Relaxed structures: IrO2

Biaxial strain was applied to IrO2 in the (100) plane. Positive strain is tensile. The atoms and the rest of the lattice relaxed, so that the only stress is the imposed one.

IrO2 (P42/mnm), -0.75% biaxial strain in the (100) plane, relaxed in PBEsol (our DFT code):
{"group": "Pnnm", "cell": {"a": 4.438, "b": 4.521, "c": 3.13}, "sites": [["Ir", "2a", 0, 0, 0], ["O", "4g", 0.1939, 0.8098, 0.5]]}

IrO2 (P42/mnm), -0.75% biaxial strain in the (100) plane, relaxed in r2SCAN (our DFT code):
{"group": "Pnnm", "cell": {"a": 4.454, "b": 4.536, "c": 3.138}, "sites": [["Ir", "2a", 0, 0, 0], ["O", "4g", 0.194, 0.8097, 0.5]]}

IrO2 (P42/mnm), -0.75% biaxial strain in the (100) plane, relaxed in optB88-vdW (SIESTA):
{"group": "Pnnm", "cell": {"a": 4.484, "b": 4.568, "c": 3.171}, "sites": [["Ir", "2a", 0, 0, 0], ["O", "4g", 0.1945, 0.8102, 0.5]]}

IrO2 (P42/mnm), -1.5% biaxial strain in the (100) plane, relaxed in PBEsol (our DFT code):
{"group": "Pnnm", "cell": {"a": 4.404, "b": 4.571, "c": 3.106}, "sites": [["Ir", "2a", 0, 0, 0], ["O", "4g", 0.1965, 0.8108, 0.5]]}

IrO2 (P42/mnm), -1.5% biaxial strain in the (100) plane, relaxed in r2SCAN (our DFT code):
{"group": "Pnnm", "cell": {"a": 4.42, "b": 4.585, "c": 3.114}, "sites": [["Ir", "2a", 0, 0, 0], ["O", "4g", 0.197, 0.8109, 0.5]]}

IrO2 (P42/mnm), -1.5% biaxial strain in the (100) plane, relaxed in optB88-vdW (SIESTA):
{"group": "Pnnm", "cell": {"a": 4.45, "b": 4.618, "c": 3.147}, "sites": [["Ir", "2a", 0, 0, 0], ["O", "4g", 0.1981, 0.8121, 0.5]]}

IrO2 (P42/mnm), -2.25% biaxial strain in the (100) plane, relaxed in PBEsol (our DFT code):
{"group": "Pnnm", "cell": {"a": 4.371, "b": 4.621, "c": 3.083}, "sites": [["Ir", "2a", 0, 0, 0], ["O", "4g", 0.1997, 0.8119, 0.5]]}

IrO2 (P42/mnm), -2.25% biaxial strain in the (100) plane, relaxed in r2SCAN (our DFT code):
{"group": "Pnnm", "cell": {"a": 4.386, "b": 4.634, "c": 3.091}, "sites": [["Ir", "2a", 0, 0, 0], ["O", "4g", 0.2002, 0.8121, 0.5]]}

IrO2 (P42/mnm), -2.25% biaxial strain in the (100) plane, relaxed in optB88-vdW (SIESTA):
{"group": "Pnnm", "cell": {"a": 4.416, "b": 4.669, "c": 3.123}, "sites": [["Ir", "2a", 0, 0, 0], ["O", "4g", 0.2024, 0.8143, 0.5]]}

IrO2 (P42/mnm), -2.25% biaxial strain in the (100) plane, other dimensions held, relaxed in PBEsol (our DFT code):
{"group": "Pnnm", "cell": {"a": 4.371, "b": 4.472, "c": 3.083}, "sites": [["Ir", "2a", 0, 0, 0], ["O", "4g", 0.1963, 0.8111, 0.5]]}

IrO2 (P42/mnm), -2.25% biaxial strain in the (100) plane, other dimensions held, relaxed in r2SCAN (our DFT code):
{"group": "Pnnm", "cell": {"a": 4.386, "b": 4.487, "c": 3.091}, "sites": [["Ir", "2a", 0, 0, 0], ["O", "4g", 0.1967, 0.8112, 0.5]]}

IrO2 (P42/mnm), -2.25% biaxial strain in the (100) plane, other dimensions held, relaxed in optB88-vdW (SIESTA):
{"group": "Pnnm", "cell": {"a": 4.416, "b": 4.518, "c": 3.123}, "sites": [["Ir", "2a", 0, 0, 0], ["O", "4g", 0.1987, 0.8133, 0.5]]}
